Relaxed structures: GeSb2S2Te2

One point defect at a time was put into a sheet of GeSb2S2Te2: Te-on-S antisite (3-fold site); S-on-Te antisite (next to 3 Sb). The perfect cell has 28 atoms. Its lattice was held, and the atoms relaxed.

A sheet of GeSb2S2Te2, relaxed in PBE (VASP):
28
Lattice="8.1681 0 0 -4.084 7.0738 0 0 0 23.1039" pbc="T T F"
Te 0 0 6.43
Te 4.084 0 6.43
Te -2.042 3.537 6.43
Te 2.042 3.537 6.43
Sb 2.042 1.179 8.229
Sb 6.126 1.179 8.229
Sb 0 4.716 8.229
Sb 4.084 4.716 8.229
S 0 2.358 9.979
S 4.084 2.358 9.979
S -2.042 5.895 9.979
S 2.042 5.895 9.979
Sb 0 0 11.697
Sb 4.084 0 11.697
Sb -2.042 3.537 11.697
Sb 2.042 3.537 11.697
S 2.042 1.179 13.071
S 6.126 1.179 13.071
S 0 4.716 13.071
S 4.084 4.716 13.071
Ge 0 2.358 15.254
Ge 4.084 2.358 15.254
Ge -2.042 5.895 15.254
Ge 2.042 5.895 15.254
Te 0 0 16.746
Te 4.084 0 16.746
Te -2.042 3.537 16.746
Te 2.042 3.537 16.746

A neutral Te-on-S antisite (3-fold site) in a sheet of GeSb2S2Te2, 28-atom cell, relaxed in PBE (VASP):
28
Lattice="8.1681 0 0 -4.084 7.0738 0 0 0 23.1039" pbc="T T F"
Te -2.042 3.537 6.265
Te 2.042 3.543 6.251
Te 0.005 7.071 6.251
Te 4.079 7.071 6.251
Sb 2.042 1.179 7.931
Sb 6.126 1.201 8.097
Sb -0.019 4.705 8.097
Sb 4.103 4.705 8.097
S -0.12 2.427 9.824
S 4.204 2.427 9.824
S -2.042 5.756 9.824
S 2.042 5.895 9.782
Sb -2.042 3.537 11.367
Sb 2.042 3.655 11.631
Sb 0.102 7.015 11.631
Sb 3.982 7.015 11.631
S 6.126 1.052 12.954
S 0.11 4.78 12.954
S 3.974 4.78 12.954
Te 2.042 1.179 13.395
Ge 2.042 5.895 15.518
Ge -0.03 2.375 15.599
Ge 4.114 2.375 15.599
Ge -2.042 5.861 15.599
Te 0.001 0 17.047
Te 4.083 0 17.047
Te 2.042 3.536 17.047
Te -2.042 3.537 17.159

A neutral S-on-Te antisite (next to 3 Sb) in a sheet of GeSb2S2Te2, 28-atom cell, relaxed in PBE (VASP):
28
Lattice="8.1681 0 0 -4.084 7.0738 0 0 0 23.1039" pbc="T T F"
Te 4.084 0.004 6.393
Te 2.045 3.535 6.393
Te 6.123 3.535 6.393
S 0 0 6.867
Sb 0 4.716 8.085
Sb 1.984 1.145 8.234
Sb 6.184 1.145 8.234
Sb 4.084 4.783 8.234
S 0 2.271 9.974
S 4.084 2.358 9.951
S -2.117 5.938 9.974
S 2.117 5.938 9.974
Sb 0 0 11.621
Sb 4.084 0.036 11.708
Sb 2.073 3.519 11.708
Sb 6.095 3.519 11.708
S 2.102 1.213 13.068
S 6.066 1.213 13.068
S 4.084 4.647 13.068
S 0 4.716 13.07
Ge 0 2.37 15.237
Ge -2.031 5.889 15.237
Ge 2.031 5.889 15.237
Ge 4.084 2.358 15.254
Te 0 0 16.716
Te -2.031 3.543 16.742
Te 2.031 3.543 16.742
Te 0 7.061 16.742
